Relaxed structures: SiO2

In SiO2, one Si atom in 8 was replaced by Ag or Sb. All runs used one cell of 24 atoms, in which the atoms and the lattice relaxed.

Ag substituting for Si in SiO2 (P42/mnm), 1 in 8, spin-polarized, relaxed in PBE (VASP):
{"group": "Immm", "cell": {"a": 6.055, "b": 6.129, "c": 11.041}, "sites": [["Ag", "2d", 0, 0.5, 0], ["O", "4g", 0, 0.1729, 0], ["O", "4h", 0, 0.1885, 0.5], ["O", "8l", 0, 0.1925, 0.2482], ["O", "8m", 0.1904, 0.5, 0.3769], ["O", "8m", 0.2057, 0.5, 0.1429], ["Si", "2b", 0, 0.5, 0.5], ["Si", "4i", 0, 0, 0.1279], ["Si", "4i", 0, 0, 0.373], ["Si", "4j", 0, 0.5, 0.255]]}
